Cr3Ga3Al6Si (P63/mmc)

The starting structure is that of Mn3Al9Si (P63/mmc), with Mn replaced by Cr, and the Al on one of its sites replaced by Ga.

VASP relaxed the atoms and the lattice in PBE, with PBE PAW potentials (Al, Si, Cr_pv, Ga_d), a 520 eV cutoff, Gaussian smearing of 0.1 eV and 4×4×4 k-points along the computed cell's own vectors. The spins are collinear and spin–orbit coupling is left out, so no moment has an orbital part. An atom's moment is the part within a sphere round it, so the atoms' moments needn't add up to the cell's.

Computing times, on virtual CPUs of a shared Intel Xeon server
Method | k-points | Work | Runs | Total CPU time
PBE (VASP) | 4×4×4 | 1 cell of 26 atoms, relaxed | 4 | 3 h
A total includes any relaxation, mostly from another method's geometry, and further runs for band edges, spin states, other properties or references, whose cells and meshes can differ.

The PBE formation energy is against the pure elements, each relaxed by the same method, and has no fitted corrections. In a test on known compounds, such values lay typically 0.05 eV per atom from measured enthalpies, and over 0.18 in one case of ten. It doesn't show whether the crystal is stable against other compounds.

Net spin moment of the 26-atom cell: PBE gives 0.03 μB
Formation energy: PBE gives −0.154 eV/atom
Volume: PBE gives 14.75 Å³ per atom

In PBE the state given has no atom with a moment of 0.1 μB or more, and no gap or one of under 0.1 eV. Its spins started with sizes of 3 μB on Cr. The crystal was first relaxed from a start with parallel spins, and two other patterns of signs were then tried at that geometry. Both ended with much the same moments as the first. An order that wasn't tried may lie lower. The relaxation kept the symmetry of the atoms and their starting spins. Any distortions of under 0.02 Å were then averaged out.

The crystal is hexagonal, P63/mmc (No. 194), with a = 7.511 Å, c = 7.848 Å. These and the sites are of the conventional cell, and the computed one has 26 atoms.

Element | Site | Position | Spin moment in PBE (μB)
Al | 12k | 0.2015, 0.4031, 0.0623 | 0.00
Si | 2a | 0, 0, 0 | 0.00
Cr | 6h | 0.2331, 0.1165, 1/4 | 0.00
Ga | 6h | 0.5410, 0.0820, 1/4 | 0.00